Relaxed structures from a DFT study of Cl on Se's site in GeSe (Pnma)

They can include metastable forms and reference structures, such as a clean host or a free molecule. Learned potentials proposed many of the starting structures, and made any amorphous part.

A periodic cell (ClGe24Se23, charge +1), relaxed in r2SCAN+rVV10:
48
Lattice="0 -3.7969 -9.0978 0 -11.3908 0 -10.9665 0 -4.5489" pbc="T T T"
Se -9.334 -12.324 -11.481
Se -9.301 -8.532 -11.463
Se -9.342 -4.68 -11.456
Ge -6.851 -12.222 -10.988
Ge -6.88 -4.722 -10.953
Ge -6.832 -8.465 -10.846
Ge -1.347 -12.368 -9.598
Ge -1.285 -4.703 -9.563
Ge -1.29 -8.653 -9.535
Cl -7.214 -2.808 -9.384
Se -7.146 -10.433 -9.212
Se -7.195 -6.543 -9.193
Se -3.83 -12.404 -9.066
Se -3.772 -4.809 -9.067
Se -3.789 -8.59 -9.041
Ge -9.605 -10.425 -8.566
Ge -9.642 -6.635 -8.538
Ge -10.316 -2.838 -8.194
Ge -4.184 -10.505 -7.396
Ge -4.122 -6.697 -7.37
Ge -4.15 -2.92 -7.393
Se -9.283 -12.298 -6.855
Se -9.187 -8.523 -6.892
Se -1.687 -10.479 -6.765
Se -1.64 -6.696 -6.759
Se -9.318 -4.749 -6.821
Se -1.683 -2.871 -6.778
Ge -6.781 -12.331 -6.279
Ge -6.69 -8.49 -6.269
Ge -6.79 -4.642 -6.271
Ge -1.351 -12.356 -5.107
Ge -1.307 -8.591 -5.068
Ge -1.317 -4.779 -5.117
Se -7.114 -10.416 -4.624
Se -7.057 -6.581 -4.585
Se -3.788 -12.41 -4.471
Se -3.772 -8.604 -4.465
Se -3.757 -4.799 -4.482
Se -7.138 -2.789 -4.546
Ge -9.614 -10.412 -4.111
Ge -9.572 -6.617 -4.08
Ge -9.632 -2.821 -4.016
Ge -4.116 -10.509 -2.776
Ge -4.109 -6.713 -2.796
Ge -4.094 -2.928 -2.823
Se -1.635 -10.466 -2.197
Se -1.634 -6.68 -2.188
Se -1.57 -2.887 -2.12

A periodic cell (ClGe24Se23, charge -1), relaxed in r2SCAN+rVV10:
48
Lattice="0 -3.7969 -9.0978 0 -11.3908 0 -10.9665 0 -4.5489" pbc="T T T"
Se -9.135 -4.803 -11.493
Se -9.207 -12.338 -11.406
Se -9.127 -8.442 -11.448
Ge -6.668 -5.352 -11.218
Ge -6.659 -7.985 -10.959
Ge -6.783 -12.301 -10.607
Ge -1.304 -12.375 -9.628
Ge -1.211 -8.656 -9.55
Ge -1.218 -4.673 -9.56
Cl -7.279 -2.695 -9.108
Se -3.787 -12.39 -9.024
Se -7.129 -10.414 -8.996
Se -3.706 -8.582 -8.993
Se -3.713 -4.83 -9.031
Se -7.085 -6.515 -8.911
Ge -9.593 -10.405 -8.636
Ge -9.575 -6.598 -8.604
Ge -10.289 -2.807 -8.207
Ge -4.127 -10.492 -7.35
Ge -4.118 -2.929 -7.36
Ge -4.084 -6.705 -7.32
Se -9.368 -8.501 -6.915
Se -9.47 -12.212 -6.829
Se -9.384 -4.758 -6.843
Se -1.656 -10.479 -6.672
Se -1.611 -6.689 -6.66
Se -1.657 -2.867 -6.698
Ge -6.947 -12.199 -6.628
Ge -6.869 -8.467 -6.404
Ge -6.853 -4.66 -6.388
Ge -1.398 -12.354 -5
Ge -1.347 -4.773 -5.025
Ge -1.349 -8.588 -4.946
Se -7.25 -2.714 -4.835
Se -7.084 -10.414 -4.726
Se -7.055 -6.58 -4.658
Se -3.841 -8.597 -4.462
Se -3.82 -4.793 -4.462
Se -3.866 -12.427 -4.434
Ge -9.656 -2.856 -4.071
Ge -9.484 -10.462 -4.014
Ge -9.482 -6.606 -3.961
Ge -4.228 -6.718 -2.779
Ge -4.078 -2.936 -2.762
Ge -4.343 -10.536 -2.749
Se -1.76 -10.475 -2.17
Se -1.701 -6.681 -2.184
Se -1.497 -2.88 -2.122

A periodic cell (ClGe24Se23, atomic moments summing to 0.5 μB), relaxed in r2SCAN+rVV10:
48
Lattice="0 -3.7969 -9.0978 0 -11.3908 0 -10.9665 0 -4.5489" pbc="T T T"
Se -9.327 -12.315 -11.466
Se -9.302 -8.531 -11.453
Se -9.332 -4.687 -11.465
Ge -6.832 -12.199 -11.031
Ge -6.855 -4.731 -10.966
Ge -6.832 -8.486 -10.834
Ge -1.345 -12.375 -9.578
Ge -1.298 -8.639 -9.547
Ge -1.284 -4.699 -9.546
Cl -7.205 -2.827 -9.376
Se -7.132 -10.444 -9.188
Se -7.192 -6.55 -9.195
Se -3.835 -12.392 -9.065
Se -3.801 -8.577 -9.07
Se -3.79 -4.796 -9.056
Ge -9.598 -10.45 -8.547
Ge -9.634 -6.629 -8.535
Ge -10.365 -2.856 -8.216
Ge -4.19 -10.487 -7.403
Ge -4.145 -6.69 -7.375
Ge -4.174 -2.899 -7.362
Se -9.19 -8.517 -6.883
Se -9.3 -12.31 -6.842
Se -1.681 -10.476 -6.766
Se -1.656 -6.692 -6.778
Se -9.315 -4.738 -6.845
Se -1.677 -2.874 -6.796
Ge -6.781 -12.336 -6.313
Ge -6.702 -8.495 -6.261
Ge -6.779 -4.675 -6.285
Ge -1.311 -12.362 -5.111
Ge -1.312 -8.58 -5.079
Ge -1.329 -4.761 -5.124
Se -7.098 -10.432 -4.617
Se -7.129 -2.805 -4.57
Se -3.768 -12.405 -4.467
Se -3.77 -8.594 -4.458
Se -7.041 -6.596 -4.537
Se -3.775 -4.787 -4.492
Ge -9.609 -10.419 -4.108
Ge -9.568 -6.623 -4.068
Ge -9.615 -2.828 -4.024
Ge -4.12 -10.506 -2.764
Ge -4.108 -6.693 -2.79
Ge -4.121 -2.911 -2.81
Se -1.62 -10.471 -2.181
Se -1.631 -6.69 -2.181
Se -1.587 -2.877 -2.134

A periodic cell (ClGe24Se23, atomic moments summing to 0.5 μB), relaxed in r2SCAN+rVV10:
48
Lattice="0 -3.7969 -9.0978 0 -11.3908 0 -10.9665 0 -4.5489" pbc="T T T"
Se -9.3 -12.355 -11.482
Se -9.294 -8.546 -11.471
Se -9.293 -4.719 -11.457
Ge -6.801 -12.099 -11.153
Ge -6.834 -4.692 -10.853
Ge -6.826 -8.505 -10.835
Ge -1.345 -12.387 -9.595
Ge -1.284 -4.714 -9.575
Ge -1.297 -8.668 -9.533
Cl -7.208 -2.947 -9.26
Se -7.13 -10.453 -9.214
Se -7.178 -6.591 -9.166
Se -3.843 -12.405 -9.114
Se -3.813 -8.601 -9.098
Se -3.79 -4.827 -9.097
Ge -9.605 -10.459 -8.61
Ge -9.642 -6.642 -8.58
Ge -10.426 -2.868 -8.242
Ge -4.205 -10.511 -7.441
Ge -4.157 -6.716 -7.407
Ge -4.199 -2.925 -7.424
Se -9.341 -12.329 -6.909
Se -9.234 -8.539 -6.932
Se -9.361 -4.77 -6.862
Se -1.694 -10.486 -6.791
Se -1.668 -6.704 -6.778
Se -1.696 -2.886 -6.806
Ge -6.844 -12.39 -6.367
Ge -6.858 -4.692 -6.356
Ge -6.765 -8.507 -6.288
Ge -1.308 -12.381 -5.133
Ge -1.31 -8.601 -5.099
Ge -1.338 -4.773 -5.147
Se -7.126 -10.467 -4.671
Se -7.139 -2.829 -4.611
Se -3.775 -12.415 -4.519
Se -3.778 -8.615 -4.498
Se -7.065 -6.641 -4.537
Se -3.782 -4.814 -4.53
Ge -9.607 -10.456 -4.09
Ge -9.592 -6.653 -4.07
Ge -9.606 -2.842 -4.028
Ge -4.112 -2.923 -2.88
Ge -4.137 -10.521 -2.806
Ge -4.113 -6.719 -2.827
Se -1.638 -10.484 -2.202
Se -1.645 -6.695 -2.183
Se -1.581 -2.904 -2.149

A periodic cell (ClGe24Se23, atomic moments summing to 0.5 μB), relaxed in r2SCAN+rVV10:
48
Lattice="0 -3.7969 -9.0978 0 -11.3908 0 -10.9665 0 -4.5489" pbc="T T T"
Ge -9.612 -6.595 -13.062
Se -9.293 -12.318 -11.414
Se -9.301 -8.505 -11.408
Se -9.305 -4.671 -11.395
Ge -6.786 -12.023 -11.125
Ge -6.835 -8.448 -10.77
Ge -6.853 -4.616 -10.761
Ge -1.349 -12.364 -9.535
Ge -1.297 -8.631 -9.487
Ge -1.285 -4.69 -9.531
Se -7.127 -10.404 -9.16
Se -7.188 -6.542 -9.099
Cl -7.261 -2.935 -9.141
Se -3.845 -12.383 -9.042
Se -3.806 -8.578 -9.023
Se -3.787 -4.805 -9.026
Ge -9.593 -10.422 -8.55
Ge -9.648 -6.607 -8.508
Ge -10.361 -2.839 -8.18
Ge -4.201 -10.493 -7.369
Ge -4.187 -2.907 -7.354
Ge -4.14 -6.693 -7.332
Se -9.235 -8.502 -6.866
Se -9.333 -12.287 -6.837
Se -9.374 -4.744 -6.77
Se -1.689 -10.464 -6.719
Se -1.653 -6.679 -6.716
Se -1.681 -2.859 -6.737
Ge -6.84 -12.344 -6.288
Ge -6.862 -4.643 -6.305
Ge -6.764 -8.462 -6.222
Ge -1.312 -12.35 -5.062
Ge -1.31 -4.752 -5.087
Ge -1.314 -8.576 -5.027
Se -7.126 -10.426 -4.602
Se -3.779 -12.395 -4.457
Se -7.066 -6.594 -4.47
Se -3.764 -4.788 -4.467
Se -7.145 -2.789 -4.543
Se -3.788 -8.59 -4.439
Ge -9.609 -10.407 -4.027
Ge -9.595 -6.619 -4.004
Ge -4.123 -6.694 -2.776
Ge -4.101 -2.906 -2.816
Ge -4.155 -10.498 -2.746
Se -1.651 -10.452 -2.143
Se -1.658 -6.672 -2.12
Se -1.574 -2.871 -2.106

A periodic cell (ClGe24Se23, charge -1), relaxed in r2SCAN+rVV10:
48
Lattice="0 -3.7969 -9.0978 0 -11.3908 0 -10.9665 0 -4.5489" pbc="T T T"
Ge -9.872 -14.157 -13.002
Ge -9.535 -10.517 -12.968
Se -9.27 -4.717 -11.474
Ge -6.612 -13.43 -11.365
Se -9.201 -8.518 -11.39
Se -9.153 -12.422 -11.322
Ge -6.783 -4.738 -11.25
Ge -6.73 -8.45 -10.628
Ge -1.314 -4.829 -9.634
Se -7.123 -6.389 -9.154
Se -3.79 -12.446 -9.065
Se -7.04 -10.349 -9.058
Se -3.773 -8.615 -9.058
Se -3.802 -4.802 -9.083
Ge -9.476 -10.315 -8.654
Ge -9.603 -6.518 -8.653
Cl -7.224 -2.689 -8.642
Ge -9.642 -2.73 -8.431
Ge -4.137 -10.537 -7.398
Ge -4.146 -6.72 -7.397
Ge -4.089 -2.94 -7.369
Se -9.35 -8.388 -6.942
Se -9.383 -12.173 -6.824
Se -1.621 -10.518 -6.785
Se -1.648 -6.683 -6.752
Se -9.411 -4.718 -6.842
Se -1.619 -2.925 -6.716
Ge -6.876 -8.391 -6.457
Ge -6.905 -12.26 -6.328
Ge -6.913 -4.719 -6.331
Ge -1.308 -12.377 -5.07
Ge -1.249 -8.591 -5.121
Ge -1.389 -4.835 -5
Se -7.345 -10.273 -4.713
Se -7.202 -2.804 -4.657
Se -3.806 -12.438 -4.552
Se -3.754 -8.629 -4.557
Se -7.121 -6.605 -4.597
Se -3.877 -4.86 -4.541
Ge -9.648 -2.892 -4.004
Ge -4.015 -10.5 -2.911
Ge -4.288 -6.788 -2.854
Ge -4.232 -2.938 -2.848
Se -1.602 -10.498 -2.211
Se -1.747 -6.707 -2.225
Se -1.687 -2.905 -2.23
Ge -1.292 -4.806 -0.569
Ge -1.315 -8.56 -0.548

A periodic cell (ClGe24Se23, charge -1), relaxed in r2SCAN+rVV10:
48
Lattice="0 -3.7969 -9.0978 0 -11.3908 0 -10.9665 0 -4.5489" pbc="T T T"
Ge -9.816 -6.649 -13.167
Se -9.406 -8.526 -11.5
Ge -6.657 -5.751 -11.526
Se -9.103 -4.851 -11.517
Se -8.983 -12.244 -11.435
Ge -6.968 -8.331 -11.104
Ge -6.587 -11.081 -11.001
Se -3.793 -12.461 -9.136
Se -3.737 -8.645 -9.133
Se -3.72 -4.866 -9.133
Cl -7.244 -2.83 -9.127
Se -7.165 -6.787 -9.04
Ge -9.547 -2.831 -8.68
Ge -9.569 -10.417 -8.582
Se -7.057 -10.416 -8.642
Ge -9.617 -6.7 -8.602
Ge -4.108 -10.565 -7.472
Ge -4.101 -6.761 -7.46
Ge -4.029 -2.979 -7.427
Se -9.362 -4.744 -6.981
Se -9.383 -12.336 -6.934
Se -1.525 -2.904 -6.891
Se -1.614 -10.511 -6.823
Se -9.412 -8.542 -6.825
Se -1.6 -6.744 -6.819
Ge -6.858 -12.239 -6.662
Ge -6.887 -8.479 -6.494
Ge -6.894 -4.703 -6.482
Ge -1.201 -12.395 -5.18
Ge -1.191 -4.814 -5.215
Ge -1.279 -8.626 -5.097
Se -7.364 -2.783 -4.879
Se -6.988 -10.45 -4.764
Se -7.198 -6.551 -4.756
Se -3.66 -4.824 -4.628
Se -3.677 -12.453 -4.55
Se -3.76 -8.62 -4.528
Ge -9.345 -10.432 -4.024
Ge -9.65 -6.709 -4.035
Ge -4.153 -10.57 -2.867
Ge -3.976 -6.687 -2.919
Ge -3.937 -2.964 -2.898
Se -1.643 -10.51 -2.273
Se -1.549 -6.728 -2.26
Se -1.498 -2.938 -2.273
Ge -1.308 -8.633 -0.557
Ge -1.227 -1.007 -0.603
Ge -1.239 -4.824 -0.55

A periodic cell (ClGe48Se47, atomic moments summing to 0.5 μB), relaxed in r2SCAN+rVV10:
96
Lattice="-10.9665 0 9.0978 10.9665 0 9.0978 0 11.3908 9.0978" pbc="T T T"
Se -1.644 0.953 2.292
Ge -1.395 2.849 3.988
Cl 3.773 0.826 4.492
Ge 1.354 4.744 5.059
Ge 0.714 0.921 5.424
Ge -4.158 0.946 6.242
Se 1.571 2.89 6.827
Se 1.609 6.645 6.768
Se -1.58 0.955 6.92
Se -1.622 4.758 6.864
Ge 4.099 2.846 7.33
Ge -1.327 2.918 8.619
Ge -1.364 6.66 8.568
Se 3.863 4.752 9.042
Se -7.095 0.969 9.053
Se 3.861 0.97 9.079
Se -3.845 2.84 9.133
Se 7.083 2.849 9.118
Se -3.878 6.641 9.137
Ge -9.588 0.966 9.641
Ge 1.357 0.955 9.637
Ge 1.346 4.759 9.629
Ge 1.366 8.59 9.645
Ge 6.803 0.945 10.819
Ge -4.12 4.742 10.839
Ge 6.817 4.743 10.825
Ge -4.141 8.547 10.836
Ge -4.141 0.937 10.855
Se 1.602 2.861 11.337
Se 1.61 6.662 11.334
Se -1.628 0.95 11.421
Se -9.305 2.852 11.36
Se -1.612 4.744 11.428
Se -1.615 8.545 11.41
Se 1.628 10.476 11.367
Ge -6.786 3.166 11.636
Ge 4.106 2.881 11.891
Ge -6.856 6.656 11.898
Ge 4.108 6.667 11.899
Ge 4.128 10.492 11.962
Ge -1.378 2.84 13.139
Ge -1.363 6.642 13.133
Ge -1.39 10.443 13.084
Se 3.864 0.975 13.605
Se -7.091 4.753 13.605
Se 3.862 4.765 13.611
Se -7.107 8.573 13.61
Se 3.848 8.556 13.631
Se -3.895 2.84 13.676
Se 7.084 2.853 13.677
Se -3.877 6.65 13.68
Se 7.09 6.633 13.687
Se -3.889 10.442 13.67
Ge 1.349 0.947 14.172
Ge 1.351 4.745 14.171
Ge 1.335 8.559 14.185
Ge -4.134 0.944 15.388
Ge -4.152 4.743 15.375
Ge 6.826 4.75 15.408
Ge -4.151 8.541 15.398
Ge 6.822 8.541 15.391
Se 1.603 2.848 15.879
Se -1.63 4.739 15.946
Se 1.603 6.639 15.881
Se -1.628 0.948 15.952
Se -1.636 8.537 15.96
Se 9.338 8.548 15.957
Se 1.541 10.388 15.985
Ge 4.103 2.87 16.425
Ge -6.855 6.66 16.434
Ge 4.104 6.671 16.429
Ge -6.852 10.466 16.44
Ge 4.087 10.478 16.449
Ge -1.367 2.846 17.654
Ge -1.366 6.624 17.654
Ge -1.335 10.372 17.713
Ge 9.596 10.444 17.66
Se 3.855 4.738 18.175
Se -3.878 6.645 18.227
Se -7.097 8.571 18.156
Se 3.851 8.556 18.153
Se -3.854 10.449 18.21
Se 7.076 10.441 18.218
Ge 1.32 4.735 18.749
Ge 1.344 8.54 18.737
Ge -4.141 8.549 19.923
Se 1.595 10.447 20.439
Se -1.621 4.744 20.504
Se 1.602 6.632 20.451
Se -1.64 8.541 20.517
Ge 4.106 10.466 20.993
Ge -1.367 6.644 22.221
Ge -1.381 10.44 22.225
Se -3.897 10.442 22.771
Ge 1.359 8.561 23.27
Se 1.608 10.451 24.991

A periodic cell (ClGe48Se47, charge +1), relaxed in r2SCAN+rVV10:
96
Lattice="-10.9665 0 9.0978 10.9665 0 9.0978 0 11.3908 9.0978" pbc="T T T"
Se -1.655 0.956 2.279
Ge -1.395 2.851 3.973
Cl 3.82 0.952 4.338
Ge 1.329 4.744 5.091
Ge 0.643 0.955 5.436
Ge -4.16 0.955 6.218
Se 1.577 2.884 6.838
Se 1.628 6.649 6.786
Se -1.593 0.957 6.923
Se -1.631 4.765 6.851
Ge 4.104 2.82 7.366
Ge -1.355 6.672 8.541
Ge -1.316 2.934 8.603
Se -7.111 0.951 9.059
Se 3.85 0.956 9.096
Se -3.826 2.852 9.108
Se 7.087 2.856 9.106
Se 3.849 4.736 9.054
Se -3.86 6.653 9.123
Ge -9.608 0.953 9.634
Ge 1.34 4.746 9.639
Ge 1.352 0.958 9.659
Ge 1.345 8.555 9.659
Ge -4.105 0.958 10.816
Ge 6.802 0.953 10.799
Ge -4.122 4.749 10.812
Ge 6.82 4.747 10.816
Ge -4.146 8.552 10.815
Se 1.626 6.647 11.342
Se -1.622 0.954 11.403
Se -9.338 2.831 11.361
Se 1.616 2.859 11.353
Se -1.637 4.761 11.413
Se -1.631 8.555 11.399
Se 1.634 10.465 11.358
Ge -6.845 2.923 11.841
Ge 4.117 2.859 11.913
Ge 4.122 6.643 11.915
Ge -6.852 6.662 11.91
Ge 4.128 10.387 11.853
Ge -1.377 2.854 13.111
Ge -1.37 6.657 13.115
Ge -1.392 10.451 13.069
Se 3.859 0.955 13.618
Se -7.127 4.731 13.604
Se 3.85 4.753 13.619
Se -7.116 8.548 13.62
Se 3.843 8.569 13.611
Se -3.882 2.849 13.668
Se 7.093 2.856 13.663
Se -3.87 6.653 13.675
Se 7.097 6.651 13.672
Se -3.873 10.444 13.664
Ge 1.357 0.956 14.193
Ge 1.351 4.755 14.194
Ge 1.333 8.554 14.196
Ge -4.128 0.956 15.375
Ge -4.146 4.75 15.37
Ge 6.829 4.76 15.383
Ge -4.138 8.544 15.387
Ge 6.819 8.552 15.367
Se -1.634 0.954 15.938
Se 1.621 2.857 15.893
Se -1.644 4.746 15.936
Se 1.631 6.653 15.896
Se -1.63 8.535 15.945
Se 9.322 8.555 15.934
Se 1.576 10.415 15.942
Ge 4.112 2.857 16.464
Ge -6.842 6.647 16.469
Ge 4.129 6.65 16.477
Ge -6.858 10.441 16.454
Ge 4.105 10.479 16.468
Ge -1.375 2.849 17.641
Ge -1.355 6.63 17.64
Ge 9.594 10.447 17.639
Ge -1.32 10.367 17.7
Se 3.855 4.739 18.189
Se -3.86 6.644 18.219
Se -7.111 8.558 18.177
Se 3.848 8.563 18.155
Se 7.088 10.443 18.204
Se -3.828 10.454 18.205
Ge 1.342 8.558 18.742
Ge 1.342 4.741 18.76
Ge -4.128 8.551 19.903
Se 1.618 6.651 20.442
Se 1.615 10.449 20.45
Se -1.63 4.747 20.493
Se -1.643 8.541 20.508
Ge 4.117 10.442 21.012
Ge -1.367 6.646 22.209
Ge -1.38 10.445 22.209
Se -3.883 10.454 22.765
Ge 1.349 8.549 23.284
Se 1.616 10.444 24.99

A periodic cell (ClGe48Se47, charge -1), relaxed in r2SCAN+rVV10:
96
Lattice="-10.9665 0 9.0978 10.9665 0 9.0978 0 11.3908 9.0978" pbc="T T T"
Se -1.638 0.955 2.267
Ge -1.378 2.862 3.956
Cl 3.715 1.152 4.551
Ge 1.315 4.71 5.027
Ge 0.748 0.999 5.455
Ge -4.159 0.96 6.212
Se 1.573 6.633 6.675
Se -1.658 4.754 6.849
Se -1.589 0.967 6.912
Se 1.556 2.942 6.882
Ge 4.103 2.872 7.38
Ge -1.345 6.667 8.531
Ge -1.352 2.928 8.616
Se -7.096 0.906 8.981
Se 3.866 4.822 9.022
Se 3.865 1.009 9.116
Se -3.856 2.845 9.114
Se 7.067 2.87 9.118
Se -3.856 6.658 9.124
Ge -9.555 0.884 9.608
Ge 1.226 8.57 9.584
Ge 1.386 1.038 9.66
Ge 1.391 4.844 9.673
Ge -4.189 0.939 10.845
Ge 6.808 0.967 10.813
Ge -4.131 4.753 10.811
Ge 6.748 4.781 10.836
Ge -4.148 8.555 10.81
Se -9.337 2.774 11.323
Se 1.695 6.782 11.316
Se 1.675 10.375 11.305
Se -1.65 0.953 11.403
Se 1.629 2.941 11.367
Se -1.628 4.764 11.4
Se -1.629 8.556 11.392
Ge 4.194 7.307 11.666
Ge 4.167 9.894 11.651
Ge -6.86 6.623 11.858
Ge -6.86 2.756 11.96
Ge 4.128 2.983 12.012
Ge -1.358 2.852 13.094
Ge -1.344 6.653 13.105
Ge -1.356 10.455 13.061
Se 3.848 0.946 13.577
Se -7.139 4.734 13.567
Se -7.117 8.54 13.551
Se -3.874 2.853 13.658
Se 7.098 2.859 13.653
Se 3.882 4.746 13.746
Se -3.855 6.656 13.668
Se 7.108 6.656 13.671
Se -3.852 10.451 13.652
Se 3.937 8.636 13.924
Ge 1.336 0.987 14.123
Ge 1.442 4.731 14.181
Ge 1.446 8.573 14.233
Ge -4.151 0.964 15.369
Ge -4.157 4.75 15.36
Ge 6.787 4.761 15.372
Ge -4.135 8.551 15.371
Ge 6.823 8.558 15.364
Se -1.656 0.973 15.946
Se 1.565 2.81 15.906
Se -1.655 4.747 15.936
Se 1.592 6.637 15.93
Se -1.634 8.547 15.949
Se 9.339 8.562 15.939
Se 1.558 10.461 16.011
Ge 4.076 2.857 16.349
Ge -6.899 6.634 16.297
Ge -6.904 10.474 16.296
Ge 4.09 6.642 16.407
Ge 4.095 10.504 16.434
Ge -1.359 6.629 17.638
Ge 9.609 10.458 17.635
Ge -1.388 2.865 17.657
Ge -1.334 10.395 17.701
Se -7.217 8.549 17.913
Se 3.865 4.705 18.127
Se 3.867 8.572 18.124
Se -3.863 6.66 18.213
Se -3.844 10.451 18.212
Se 7.098 10.454 18.214
Ge 1.382 4.681 18.713
Ge 1.371 8.56 18.695
Ge -4.074 8.549 19.906
Se 1.622 6.627 20.386
Se 1.614 10.469 20.413
Se -1.654 4.763 20.502
Se -1.598 8.549 20.531
Ge 4.107 10.464 20.955
Ge -1.363 6.635 22.23
Ge -1.364 10.471 22.223
Se -3.865 10.46 22.761
Ge 1.34 8.545 23.172
Se 1.572 10.449 24.871

A periodic cell (ClGe48Se47, charge -1), relaxed in r2SCAN+rVV10:
96
Lattice="-10.9665 0 9.0978 10.9665 0 9.0978 0 11.3908 9.0978" pbc="T T T"
Se -1.628 0.968 2.331
Ge -1.325 2.884 4.021
Cl 3.814 1.026 5.121
Ge 1.437 4.744 5.096
Ge 1.404 0.983 5.336
Ge -4.107 0.992 6.299
Se 1.545 6.675 6.802
Se -1.6 0.975 6.869
Se -1.659 4.784 6.861
Se 1.582 2.925 6.956
Ge 4.11 2.913 7.455
Ge -1.34 2.901 8.559
Ge -1.395 6.675 8.573
Se -7.243 0.991 8.969
Se -3.848 2.884 9.124
Se 3.839 4.842 9.119
Se 3.878 0.98 9.174
Se 7.097 2.878 9.174
Se -3.892 6.664 9.173
Ge 1.314 8.555 9.574
Ge -9.807 0.998 9.654
Ge 1.388 0.982 9.684
Ge 1.356 4.834 9.688
Ge -4.064 1.007 10.787
Ge 6.828 0.977 10.867
Ge -4.196 4.752 10.873
Ge 6.842 4.78 10.872
Ge -4.16 8.56 10.877
Se 1.597 10.464 11.258
Se -1.618 0.992 11.446
Se -9.236 2.715 11.401
Se 1.61 2.917 11.378
Se -1.668 4.768 11.447
Se 1.611 6.755 11.372
Se -1.645 8.564 11.434
Ge -6.704 1.752 11.535
Ge 4.107 2.935 11.918
Ge 4.11 6.835 11.983
Ge -6.829 6.524 12.103
Ge -1.37 6.663 13.136
Ge -1.364 10.452 13.135
Ge -1.405 2.894 13.168
Se 3.855 1.008 13.611
Se 3.846 4.847 13.622
Se 3.844 8.758 13.631
Se -3.902 2.851 13.693
Se 7.124 2.881 13.686
Se -7.09 4.689 13.742
Se -3.878 6.667 13.707
Se 7.09 6.683 13.676
Se -7.128 8.582 13.679
Se -3.862 10.47 13.708
Ge 1.356 1.013 14.156
Ge 1.348 4.837 14.187
Ge 1.393 8.623 14.263
Ge -4.116 0.981 15.429
Ge -4.211 4.757 15.389
Ge 6.808 4.782 15.374
Ge -4.146 8.566 15.408
Ge 6.769 8.581 15.367
Se 1.608 2.919 15.858
Se 1.623 6.686 15.932
Se -1.628 0.974 15.982
Se -1.673 4.77 15.974
Se -1.644 8.557 15.98
Se 9.287 8.571 15.968
Se 1.597 10.434 16.086
Ge -6.918 6.611 16.346
Ge 4.102 2.936 16.426
Ge -6.88 10.408 16.379
Ge 4.12 6.671 16.514
Ge 4.121 10.426 16.584
Ge -1.371 2.886 17.674
Ge -1.378 6.656 17.686
Ge -1.373 10.45 17.68
Ge 9.583 10.45 17.671
Se -7.151 8.553 18.067
Se 3.872 4.747 18.193
Se -3.876 6.659 18.246
Se -3.885 10.472 18.213
Se 3.851 8.514 18.279
Se 7.087 10.461 18.269
Ge 1.358 8.49 18.837
Ge 1.395 4.657 18.87
Ge -4.202 8.583 19.935
Se -1.609 4.773 20.518
Se 1.634 6.586 20.547
Se -1.66 8.591 20.529
Se 1.601 10.45 20.493
Ge -6.879 10.476 20.587
Ge 4.099 10.451 21.041
Ge -1.356 6.691 22.216
Ge -1.401 10.461 22.246
Se -3.907 10.498 22.783
Ge 1.328 8.564 23.287
Se 1.588 10.5 24.96

A periodic cell (ClGe48Se47, charge -1), relaxed in r2SCAN+rVV10:
96
Lattice="-10.9665 0 9.0978 10.9665 0 9.0978 0 11.3908 9.0978" pbc="T T T"
Se -1.643 0.956 2.307
Ge -1.363 2.854 4.013
Cl 3.713 0.789 4.57
Ge 1.452 4.74 5.148
Ge 1.248 0.897 5.197
Ge -4.131 0.954 6.298
Se -1.614 0.954 6.878
Se 1.618 2.792 6.851
Se -1.634 4.752 6.87
Se 1.586 6.665 6.879
Ge 4.135 2.809 7.378
Ge -1.365 2.86 8.585
Ge -1.39 6.66 8.577
Se -7.093 1.034 9.031
Se 3.857 0.906 9.133
Se 3.873 4.726 9.053
Se -3.871 2.862 9.151
Se 7.094 2.858 9.153
Se -3.893 6.638 9.151
Ge -9.551 1.061 9.637
Ge 1.369 4.724 9.605
Ge 1.386 8.597 9.602
Ge 1.366 0.878 9.693
Ge -4.197 0.982 10.877
Ge 6.805 0.952 10.851
Ge -4.078 4.747 10.854
Ge 6.825 4.759 10.851
Ge -4.221 8.524 10.881
Se 1.61 2.837 11.343
Se 1.614 6.654 11.286
Se 1.603 10.515 11.328
Se -1.653 0.963 11.435
Se -9.283 2.955 11.358
Se -1.662 8.541 11.426
Se -1.593 4.75 11.45
Ge -6.774 3.502 11.651
Ge -6.786 6.093 11.73
Ge 4.107 2.83 11.905
Ge 4.107 6.647 11.855
Ge 4.073 10.442 11.862
Ge -1.369 6.67 13.147
Ge -1.384 10.437 13.101
Ge -1.364 2.834 13.152
Se 3.825 8.558 13.542
Se 3.831 0.979 13.637
Se 3.845 4.765 13.582
Se -3.866 2.849 13.714
Se 7.103 2.853 13.687
Se -3.862 6.648 13.708
Se 7.093 6.653 13.687
Se -3.881 10.451 13.691
Se -7.088 8.593 13.828
Se -7.016 4.733 13.945
Ge 1.332 4.762 14.113
Ge 1.307 8.582 14.131
Ge 1.311 0.932 14.183
Ge -4.134 0.954 15.42
Ge -4.128 4.752 15.414
Ge 6.826 4.75 15.392
Ge -4.166 8.553 15.405
Ge 6.803 8.552 15.39
Se 1.563 2.869 15.822
Se 1.569 6.684 15.803
Se 1.595 10.394 15.936
Se -1.645 0.942 15.996
Se -1.613 4.751 15.98
Se -1.644 8.562 15.971
Se 9.306 8.552 15.975
Ge 4.063 2.852 16.334
Ge 4.064 6.694 16.341
Ge -6.872 6.659 16.425
Ge -6.89 10.466 16.382
Ge 4.125 10.415 16.517
Ge -1.359 2.856 17.686
Ge -1.349 6.66 17.668
Ge -1.361 10.44 17.694
Ge 9.556 10.431 17.708
Se 3.742 4.777 17.951
Se 3.854 8.495 18.171
Se -7.089 8.608 18.173
Se 7.048 10.437 18.248
Se -3.861 6.66 18.256
Se -3.866 10.466 18.251
Ge 1.215 4.761 18.736
Ge 1.373 8.494 18.82
Ge -4.12 8.565 19.942
Se -1.631 4.756 20.523
Se 1.672 6.559 20.465
Se -1.624 8.551 20.53
Se 1.634 10.384 20.514
Ge 4.138 10.348 21.175
Ge -1.358 6.659 22.239
Ge -1.371 10.457 22.235
Se -3.891 10.457 22.792
Ge 1.427 8.59 23.345
Se 1.553 10.51 25.077
